Relaxed structures: CuBiSe2

The amount of Mg in CuBiSe2 was varied, by putting it in place of one Cu atom in cells of 32 and 16 atoms. In each cell the atoms and the lattice relaxed.

CuBiSe2 (Pnma), relaxed in PBEsol:
{"group": "Pnma", "cell": {"a": 6.483, "b": 4.088, "c": 14.576}, "sites": [["Bi", "4c", 0.2255, 0.25, 0.9473], ["Cu", "4c", 0.2459, 0.75, 0.671], ["Se", "4c", 0.1114, 0.75, 0.824], ["Se", "4c", 0.1305, 0.25, 0.601]]}

CuBiSe2 (Pnma), relaxed in HSE06:
{"group": "Pnma", "cell": {"a": 6.543, "b": 4.116, "c": 15.087}, "sites": [["Bi", "4c", 0.2416, 0.25, 0.9393], ["Cu", "4c", 0.2401, 0.25, 0.171], ["Se", "4c", 0.1307, 0.75, 0.824], ["Se", "4c", 0.1414, 0.25, 0.5973]]}

Mg substituting for Cu in CuBiSe2 (Pnma), 12.5% Mg, relaxed in r2SCAN:
32
Lattice="-6.5543 4.1018 -0.0322 6.5543 4.1018 0.0322 -0.0726 -4.1018 -15.1764" pbc="T T T"
Bi -1.659 -1.085 -14.307
Bi -1.659 3.136 -14.307
Se -4.305 -1.019 -13.754
Se 2.249 -1.032 -13.722
Cu -5.12 1.025 -12.706
Se -0.825 1.025 -12.623
Cu 1.578 1.025 -12.631
Se 5.606 1.025 -12.413
Se -4.302 1.025 -10.394
Se 2.337 1.025 -10.338
Mg -1.74 1.025 -10.242
Cu 4.729 1.025 -10.13
Se -1.063 -1.09 -8.93
Se -1.063 3.141 -8.93
Bi 1.732 -1.013 -8.499
Bi 1.732 3.064 -8.499
Bi -1.761 1.025 -6.54
Bi -1.783 5.127 -6.532
Se 0.978 1.025 -6.158
Se 0.949 5.127 -6.147
Cu -4.83 3.066 -5.08
Cu 1.725 3.087 -5.048
Se -2.448 3.07 -4.759
Se 4.106 3.083 -4.727
Se -5.699 3.078 -2.788
Se 0.855 3.074 -2.755
Cu -1.521 3.084 -2.526
Cu 5.033 3.069 -2.494
Se -2.309 5.127 -1.459
Se 4.215 5.127 -1.45
Bi 1.568 1.025 -0.966
Bi 1.535 5.127 -0.971

Mg substituting for Cu in CuBiSe2 (Pnma), 12.5% Mg, relaxed in PBEsol:
32
Lattice="-6.4897 4.0811 -0.0151 6.4897 4.0811 0.0151 -0.0341 -4.0811 -14.8263" pbc="T T T"
Bi -1.523 -1.092 -14.077
Bi -1.523 3.133 -14.077
Se -4.166 -1.014 -13.424
Se 2.324 -1.027 -13.409
Cu -4.961 1.02 -12.404
Se -0.684 1.02 -12.393
Cu 1.694 1.02 -12.333
Se 5.656 1.02 -12.156
Se -4.19 1.02 -10.108
Se 2.432 1.02 -10.068
Mg -1.629 1.02 -10.04
Cu 4.802 1.02 -9.901
Se -0.941 -1.092 -8.717
Se -0.941 3.133 -8.717
Bi 1.806 -1.007 -8.209
Bi 1.806 3.047 -8.209
Bi -1.839 1.02 -6.454
Bi -1.857 5.101 -6.449
Se 0.904 1.02 -5.993
Se 0.887 5.101 -5.997
Cu -4.855 3.05 -4.949
Cu 1.634 3.071 -4.933
Se -2.5 3.054 -4.668
Se 3.99 3.067 -4.653
Se -5.705 3.063 -2.689
Se 0.785 3.058 -2.674
Cu -1.567 3.069 -2.465
Cu 4.923 3.053 -2.45
Se 4.11 5.101 -1.459
Se -2.329 5.101 -1.427
Bi 1.474 1.02 -0.858
Bi 1.434 5.101 -0.862

Mg substituting for Cu in CuBiSe2 (Pnma), 12.5% Mg, relaxed in HSE06:
32
Lattice="-6.5204 4.106 -0.0336 6.5204 4.106 0.0336 -0.0747 -4.106 -15.3518" pbc="T T T"
Bi -1.693 -1.083 -14.442
Bi -1.693 3.136 -14.442
Se -4.323 -1.024 -13.958
Se 2.197 -1.029 -13.924
Cu -5.124 1.027 -12.844
Se -0.921 1.027 -12.757
Cu 1.511 1.027 -12.775
Se 5.5 1.027 -12.576
Se -4.327 1.027 -10.5
Se 2.234 1.027 -10.439
Mg -1.764 1.027 -10.333
Cu 4.653 1.026 -10.227
Se -1.098 -1.076 -8.99
Se -1.098 3.129 -8.99
Bi 1.696 -1.014 -8.613
Bi 1.696 3.067 -8.613
Bi -1.727 1.026 -6.617
Bi -1.75 5.133 -6.6
Se 1.004 1.027 -6.293
Se 0.973 5.133 -6.278
Cu -4.763 3.067 -5.155
Cu 1.757 3.092 -5.121
Se -2.355 3.073 -4.84
Se 4.166 3.086 -4.806
Se -5.585 3.081 -2.798
Se 0.936 3.078 -2.765
Cu -1.472 3.088 -2.56
Cu 5.048 3.071 -2.527
Se -2.266 5.133 -1.434
Se 4.23 5.133 -1.415
Bi 1.599 1.026 -1
Bi 1.566 5.133 -1

Mg substituting for Cu in CuBiSe2 (Pnma), 25% Mg, relaxed in r2SCAN:
16
Lattice="0 -4.1043 0 -6.5794 0 -0.0414 -0.0925 0 -15.2644" pbc="T T T"
Bi -1.666 -1.026 -14.503
Se -4.317 -1.026 -13.878
Cu -5.034 -3.078 -12.807
Se -0.86 -3.078 -12.696
Se -4.362 -3.078 -10.448
Mg -1.797 -3.078 -10.316
Se -1.111 -1.026 -8.892
Bi -4.795 -1.026 -8.52
Bi -1.827 -3.078 -6.483
Se -5.599 -3.078 -6.243
Cu -4.851 -1.026 -5.11
Se -2.476 -1.026 -4.729
Se -5.732 -1.026 -2.826
Cu -1.513 -1.026 -2.511
Se -2.339 -3.078 -1.458
Bi -5.095 -3.078 -1.026

Mg substituting for Cu in CuBiSe2 (Pnma), 25% Mg, relaxed in PBEsol:
16
Lattice="0 -4.0769 0 -6.5016 0 -0.0524 -0.1183 0 -15.0339" pbc="T T T"
Bi -1.603 -1.019 -14.357
Se -4.263 -1.019 -13.699
Cu -4.954 -3.058 -12.647
Se -0.832 -3.058 -12.532
Se -4.341 -3.058 -10.303
Mg -1.785 -3.058 -10.163
Se -1.099 -1.019 -8.71
Bi -4.718 -1.019 -8.349
Bi -1.871 -3.058 -6.42
Se -5.564 -3.058 -6.153
Cu -4.823 -1.019 -5.057
Se -2.483 -1.019 -4.642
Se -5.682 -1.019 -2.792
Cu -1.516 -1.019 -2.455
Se -2.342 -3.058 -1.454
Bi -5.082 -3.058 -0.956

Mg substituting for Cu in CuBiSe2 (Pnma), 25% Mg, relaxed in HSE06:
16
Lattice="0 -4.111 0 -6.5646 0 -0.0367 -0.0808 0 -15.341" pbc="T T T"
Bi -1.696 -1.028 -14.536
Se -4.318 -1.028 -13.965
Cu -5.028 -3.083 -12.83
Se -0.908 -3.083 -12.761
Se -4.364 -3.083 -10.459
Mg -1.806 -3.083 -10.343
Se -1.104 -1.028 -8.927
Bi -4.773 -1.028 -8.546
Bi -1.826 -3.083 -6.55
Se -5.591 -3.083 -6.329
Cu -4.822 -1.028 -5.162
Se -2.419 -1.028 -4.798
Se -5.659 -1.028 -2.799
Cu -1.488 -1.028 -2.549
Se -2.326 -3.083 -1.435
Bi -5.036 -3.083 -1.034
